Crystal record: Rb2KNb3O9 (P3m1)

Rb2KNb3O9 was built from KNbO3 (R3m) by replacing 66.7% of the K by Rb in an ordered pattern.

Method
The geometry is from HSE06 (our DFT code, 420 eV cutoff) under symmetry constraints. Values from r2SCAN (our DFT code) and the machine-learned potential SevenNet-0+D3(BJ) follow a separate relaxation.

Computing times, on virtual CPUs of a shared AMD EPYC server
Method | k-points | One run
HSE06 (our DFT code) | 5×5×4 | 68 s on 4 CPUs
r2SCAN (our DFT code) | 5×5×4 | 58 s on 1 CPU
MVS (VASP) | 5×5×4 | not given
CAM-B3LYP (VASP) | 3×3×2 | not given
SevenNet-0+D3(BJ) | n/a | under 1 s on 1 CPU
One run is the wall time to compute the 15-atom cell from scratch, at fixed geometry with those k-points, plus any analysis of its bands, orbitals and charges, which differs between methods.

Properties
Property | Method and value
Band gap (eV) | HSE06 gives 4.13, r2SCAN gives 2.94
Formation energy (eV/atom) | HSE06 gives −2.534, r2SCAN gives −2.725, SevenNet-0+D3(BJ) gives −2.486
Volume per atom (Å³) | HSE06 gives 13.44, r2SCAN gives 13.47, SevenNet-0+D3(BJ) gives 13.71
Bulk modulus (GPa) | SevenNet-0+D3(BJ) gives 113

In HSE06 the gap is indirect. CAM-B3LYP typically makes a semiconductor's gap 2.5 eV too wide. The hybrid CAM-B3LYP in the program VASP disagrees on the band gap, giving 7.28 eV. mBJ in the program VASP has no result, as it failed a test of convergence.

Stability
At 0 K, PBEsol in our DFT code finds no imaginary vibration at the zone centre.

Structure
The crystal is trigonal (P3m1). Its primitive cell in extended XYZ format, in Å:
15
Lattice="-2.8692 4.9697 0 2.8692 4.9697 0 0 0 -7.0713" pbc="T T T"
O -1.467 4.16 -4.582
O 1.408 2.5 -6.922
O 1.397 5.819 -2.234
O 0 1.62 -4.582
O 0 4.938 -6.922
O 0 8.24 -2.234
O 1.467 4.16 -4.582
O -1.408 2.5 -6.922
O -1.397 5.819 -2.234
Rb 0 0 -7.065
Rb 0 3.313 -2.346
K 0 6.626 -4.731
Nb 0 0 -3.663
Nb 0 3.313 -6.006
Nb 0 6.626 -1.304